Cubic FePt2Ge from first principles

This crystal was modelled from FeCo2Ge (Fm-3m) by replacing Co by Pt.

We optimised the atoms and lattice with plane-wave PBEsol in GPAW, keeping the symmetry. We then ran EV93 (VASP) on the result. For comparison we relaxed it with the machine-learned potential SevenNet-0 and r2SCAN (VASP).

Computing times, on virtual CPUs of a shared Intel Xeon server
Method | k-points | One run
PBEsol (GPAW) | 11×11×11 | 3 min on 2 CPUs
EV93 (VASP) | 11×11×11 | not given
r2SCAN (VASP) | 11×11×11 | not given
SevenNet-0 | n/a | under 1 s on 1 CPU
PBEsol+DMFT (w2dynamics) | 18×18×18 | not given
One run is the wall time to compute the 4-atom cell from scratch, at fixed geometry with those k-points, plus any analysis of its bands, orbitals and charges, which differs between methods. DMFT's k-points and times are for primitive cells, which can have fewer atoms, and one run covers its bands and all the iterations of its loop.

A machine-learned potential finds that this structure, once disturbed, distorts and gains at least 110 meV per atom. The Fermi velocity is from interpolated bands, which at times puts it 10 to 20% too low. EV93 is Engel and Vosko's GGA, whose exchange was fitted to atoms' potentials and not to energies. The density of states is a broadened average over interpolated bands, and can be 20% or more from the value at the Fermi level itself. The spins were started parallel, and another order may lie lower.

Cubic, Fm-3m (No. 225), with a = 6.133 Å
Fe 4a (0, 0, 0)
Pt 8c (1/4, 1/4, 1/4)
Ge 4b (0, 0, 1/2)

Formation energy (eV/atom): PBEsol gives −0.104, SevenNet-0 gives −0.205, r2SCAN gives −0.153
Spin moment per atom (μB): PBEsol gives 0.79, r2SCAN gives 0.87, EV93 gives 0.81
Volume per atom (Å³): PBEsol gives 14.42, SevenNet-0 gives 15.28, r2SCAN gives 14.74
Density of states at E_F (states/eV per atom): PBEsol gives 0.96, r2SCAN gives 0.69, EV93 gives 0.74
Mean Fermi velocity (10⁵ m/s): PBEsol gives 3.8, r2SCAN gives 5.0, EV93 gives 4.5

It has no band gap in PBEsol, and the states at the Fermi level are mainly Fe d and Pt d. Dynamical mean-field theory (PBEsol+DMFT in w2dynamics; U = 6.6 eV and J = 0.82 eV on Fe d) describes the paramagnet at 600 K. Such results depend on U and J. The paramagnet is a metal whose carriers scatter strongly off the large moments of Fe, so no mass enhancement is given. It has unscreened d moments of up to 2.7 μB.

At 0 K, SevenNet-0 finds it unstable, with imaginary vibration at the zone centre (down to 48i cm⁻¹).